Relaxed structures: ScP

One point defect at a time was put into ScP: P vacancy; Sc vacancy. The perfect cell has 32 atoms. Its lattice was held, and the atoms relaxed.

A neutral P vacancy in ScP (Fm-3m), 32-atom cell, relaxed in r2SCAN (our DFT code):
{"group": "Im-3m", "cell": {"a": 10.636}, "sites": [["P", "6b", 0, 0, 0.5], ["P", "24h", 0, 0.2485, 0.2485], ["Sc", "8c", 0.25, 0.25, 0.25], ["Sc", "12d", 0, 0.25, 0.5], ["Sc", "12e", 0, 0, 0.2562]]}

A neutral P vacancy in ScP (Fm-3m), 32-atom cell, relaxed in LDA (CP2K):
{"group": "Im-3m", "cell": {"a": 10.411}, "sites": [["P", "6b", 0, 0, 0.5], ["P", "24h", 0, 0.2486, 0.2486], ["Sc", "8c", 0.25, 0.25, 0.25], ["Sc", "12d", 0, 0.25, 0.5], ["Sc", "12e", 0, 0, 0.2568]]}

A neutral Sc vacancy in ScP (Fm-3m), 32-atom cell, relaxed in r2SCAN (our DFT code):
{"group": "Im-3m", "cell": {"a": 10.636}, "sites": [["P", "8c", 0.25, 0.25, 0.25], ["P", "12d", 0, 0.25, 0.5], ["P", "12e", 0, 0, 0.2522], ["Sc", "6b", 0, 0, 0.5], ["Sc", "24h", 0, 0.248, 0.248]]}

A neutral Sc vacancy in ScP (Fm-3m), 32-atom cell, relaxed in PBEsol (our DFT code):
{"group": "Im-3m", "cell": {"a": 10.499}, "sites": [["P", "8c", 0.25, 0.25, 0.25], ["P", "12d", 0, 0.25, 0.5], ["P", "12e", 0, 0, 0.2496], ["Sc", "6b", 0, 0, 0.5], ["Sc", "24h", 0, 0.2484, 0.2484]]}

A neutral Sc vacancy in ScP (Fm-3m), 32-atom cell, relaxed in LDA (CP2K):
{"group": "Im-3m", "cell": {"a": 10.411}, "sites": [["P", "8c", 0.25, 0.25, 0.25], ["P", "12d", 0, 0.25, 0.5], ["P", "12e", 0, 0, 0.2493], ["Sc", "6b", 0, 0, 0.5], ["Sc", "24h", 0, 0.2485, 0.2485]]}
